Tetragonal YScN2 from first principles

YScN2 was derived from YGaN2 (P-4m2; itself made from GaAlN2 by substitution) by replacing Ga by Sc.

How was it computed?
The geometry is from PBEsol (VASP, 520 eV cutoff) under symmetry constraints. Single-point runs followed with r2SCAN (VASP). Values from the machine-learned potential MACE-MPA-0+D3(BJ) follow a separate relaxation.

Computing times, on virtual CPUs of a shared server
Method | k-points | One run
PBEsol (VASP) | 9×9×7 | 45 s on 1 CPU
r2SCAN (VASP) | 9×9×7 | 2.4 min on 1 CPU
MACE-MPA-0+D3(BJ) | n/a | under 1 s on 1 CPU
One run is the wall time to compute the 4-atom cell from scratch, at fixed geometry with those k-points, plus any analysis of its bands, orbitals and charges, which differs between methods.

Where are the atoms?
{"space_group": "P-4m2 (No. 115)", "abc_angstrom": [3.58, 3.58, 4.976], "angles": [90, 90, 90], "sites": [["N", "2g", 0, 0.5, 0.2287], ["Sc", "1a", 0, 0, 0], ["Y", "1c", 0.5, 0.5, 0.5]]}

Y has 4 N at 2.24 Å; Sc has 4 N at 2.12 Å.

What does the calculation predict?
Property | PBEsol | MACE-MPA-0+D3(BJ) | r2SCAN
Band gap (eV) | 1.73 | n/a | 2.17
Formation energy (eV/atom) | −1.627 | −1.636 | n/a
Volume per atom (Å³) | 15.95 | 16.12 | n/a
Bulk modulus (GPa) | n/a | 125 | n/a
Harmonic-mean electron mass (m_e) | 0.748 | n/a | 0.766
Harmonic-mean hole mass (m_e) | 1.23 | n/a | 1.24

In PBEsol the gap is indirect; the valence edge is mainly N p and Y p; the conduction edge is mainly Sc d and Y d.

What is known of its stability?
At 0 K, MACE-MPA-0+D3(BJ) finds no imaginary vibration in a supercell of 32 atoms.